Tetragonal Zn3Lu4Ga from first principles

This crystal was modelled from Mg3Y4Ga (P4/mmm) by replacing Y by Lu, then replacing Mg by Zn.

How was it computed?
The geometry is from r2SCAN (VASP, 500 eV cutoff) under symmetry constraints. Values from PBEsol (VASP) and the machine-learned potential PET-OMAD-S follow a separate relaxation.

Computing times, on virtual CPUs of a shared AMD EPYC server
Method | k-points | One run
r2SCAN (VASP) | 11×11×3 | 4.6 min on 8 CPUs
PBEsol (VASP) | 11×11×3 | 3.9 min on 2 CPUs
PET-OMAD-S | n/a | under 1 s on 1 CPU
One run is the wall time to compute the 8-atom cell from scratch, at fixed geometry with those k-points, plus any analysis of its bands, orbitals and charges, which differs between methods.

Optical values are for the mean permittivity over polarisations, from direct transitions, broadened by 0.1 eV or more, and lack excitons, local fields and phonons. They have a k-mesh of their own (16×16×4), which can leave them a few per cent off. Free electrons have Gaussian fillings of 0.2 eV here, and an assumed damping of 0.1 eV. In tests on known metals, the reflectance of orange or red light was typically 5 points off, but up to 30 in coloured ones such as copper and gold. In tests on known crystals, the index and extinction at 193 nm were typically 0.1 off, and at times 0.6.

Where are the atoms?
data_Zn3Lu4Ga
_symmetry_space_group_name_H-M 'P4/mmm'
_symmetry_Int_Tables_number 123
_cell_length_a 3.466
_cell_length_b 3.466
_cell_length_c 13.877
_cell_angle_alpha 90
_cell_angle_beta 90
_cell_angle_gamma 90
loop_
_atom_site_label
_atom_site_fract_x
_atom_site_fract_y
_atom_site_fract_z
Zn1 0.5 0.5 0
Zn2 0.5 0.5 0.2474
Ga1 0.5 0.5 0.5
Lu1 0 0 0.1237
Lu2 0 0 0.373

What does the calculation predict?
Property | r2SCAN | PBEsol | PET-OMAD-S
Formation energy (eV/atom) | −0.447 | −0.399 | −0.456
Volume per atom (Å³) | 20.84 | 20.26 | 20.20
Reflectance at 589 nm (%) | 57.1 | 57.3 | n/a
Refractive index at 589 nm | 3.12 | 3.06 | n/a
Extinction coefficient at 193 nm | 1.47 | 1.71 | n/a
Bulk modulus (GPa) | n/a | n/a | 75

It has no band gap in r2SCAN, and the states at the Fermi level are mainly Lu d.

What is known of its stability?
At 0 K, PET-OMAD-S finds no imaginary vibration in a supercell of 32 atoms.